Lu2NiB2 (P4/mbm)

The starting structure is that of Ta2OsB2 (P4/mnc), with Os replaced by Ni, and Ta replaced by Lu.

VASP relaxed the atoms and the lattice in PBE, with PBE PAW potentials (B, Ni_pv, Lu_3), a 520 eV cutoff, Gaussian smearing of 0.1 eV and 4×4×4 k-points along the computed cell's own vectors. The spins are collinear and spin–orbit coupling is left out, so no moment has an orbital part. An atom's moment is the part within a sphere round it, so the atoms' moments needn't add up to the cell's.

Computing times, on virtual CPUs of a shared server
Method | k-points | Work | Runs | Total CPU time
PBE (VASP) | 4×4×4 | 1 cell of 20 atoms, relaxed | 5 | 2 h
A total includes any relaxation, mostly from another method's geometry, and further runs for band edges, spin states, other properties or references, whose cells and meshes can differ.

A machine-learned potential finds that the relaxed structure, once disturbed, distorts and gains about 10 meV per atom or more. The PBE formation energy is against the pure elements, each relaxed by the same method, and has no fitted corrections. In a test on known compounds, such values lay typically 0.05 eV per atom from measured enthalpies, and over 0.18 in one case of ten. It doesn't show whether the crystal is stable against other compounds.

The crystal is tetragonal, P4/mbm (No. 127), with a = 6.220 Å, c = 3.655 Å. These and the sites are of the conventional cell, and the computed one has 20 atoms.

Element | Site | Position | Spin moment in PBE (μB)
B | 4h | 0.0992, 0.4008, 1/2 | 0.00
Ni | 2b | 0, 0, 1/2 | 0.00
Lu | 4g | 0.3150, 0.1850, 0 | 0.00

Property | Method and value
Net spin moment of the 20-atom cell | PBE gives 0.00 μB
Formation energy | PBE gives −0.347 eV/atom
Volume | PBE gives 14.14 Å³ per atom

In PBE the state given has no atom with a moment of 0.1 μB or more, and no gap or one of under 0.1 eV. Its spins started with sizes of 1.5 μB on Ni. The crystal was first relaxed from a start with parallel spins, and two other patterns of signs were then tried at that geometry. Both ended with much the same moments as the first. An order that wasn't tried may lie lower. The relaxation kept the symmetry of the atoms and their starting spins. Any distortions of under 0.02 Å were then averaged out. The crystal started in the space group P4/mnc and ended in P4/mbm.